Relaxed structures: Ag3Bi3ZrS8

In Ag3Bi3ZrS8, a fraction x of the Ag atoms was replaced by Na. Every composition used one cell of 15 atoms with 3 of these sites, and the atoms and the lattice relaxed.

Ag3Bi3ZrS8 (R-3m), relaxed in r2SCAN (VASP):
{"group": "R-3m", "cell": {"a": 7.982, "c": 18.927}, "sites": [["Ag", "9d", 0, 0.5, 0.5], ["Bi", "9e", 0, 0.5, 0], ["S", "6c", 0, 0, 0.246], ["S", "18h", 0.0241, 0.512, 0.7455], ["Zr", "3a", 0, 0, 0]]}

NaAg2Bi3ZrS8 (C2/m), relaxed in PBEsol (VASP) (doubtful: the result may have an error that comes from the set-up or the analysis):
{"group": "C2/m", "cell": {"a": 13.503, "b": 7.866, "c": 7.775, "beta": 124.12}, "sites": [["Ag", "4e", 0.25, 0.25, 0], ["Bi", "2b", 0, 0.5, 0], ["Bi", "4f", 0.25, 0.25, 0.5], ["Na", "2c", 0, 0, 0.5], ["S", "4i", 0.2326, 0, 0.2257], ["S", "4i", 0.2494, 0.5, 0.2356], ["S", "8j", 0.0007, 0.2338, 0.7682], ["Zr", "2a", 0, 0, 0]]}

NaAg2Bi3ZrS8 (C2/m), relaxed in r2SCAN (VASP) (doubtful: the result may have an error that comes from the set-up or the analysis):
{"group": "C2/m", "cell": {"a": 13.744, "b": 7.943, "c": 7.901, "beta": 124.65}, "sites": [["Ag", "4e", 0.25, 0.25, 0], ["Bi", "2b", 0, 0.5, 0], ["Bi", "4f", 0.25, 0.25, 0.5], ["Na", "2c", 0, 0, 0.5], ["S", "4i", 0.2312, 0, 0.2285], ["S", "4i", 0.2487, 0.5, 0.2412], ["S", "8j", 0.0009, 0.233, 0.2316], ["Zr", "2a", 0, 0, 0]]}

Na3Bi3ZrS8 (R-3m), relaxed in PBEsol (VASP):
{"group": "R-3m", "cell": {"a": 7.916, "c": 20.21}, "sites": [["Bi", "9e", 0, 0.5, 0], ["Na", "9d", 0, 0.5, 0.5], ["S", "6c", 0, 0, 0.2528], ["S", "18h", 0.0245, 0.5123, 0.7398], ["Zr", "3a", 0, 0, 0]]}

Na3Bi3ZrS8 (R-3m), relaxed in r2SCAN (VASP):
{"group": "R-3m", "cell": {"a": 7.976, "c": 20.204}, "sites": [["Bi", "9e", 0, 0.5, 0], ["Na", "9d", 0, 0.5, 0.5], ["S", "6c", 0, 0, 0.2526], ["S", "18h", 0.0246, 0.5123, 0.7403], ["Zr", "3a", 0, 0, 0]]}
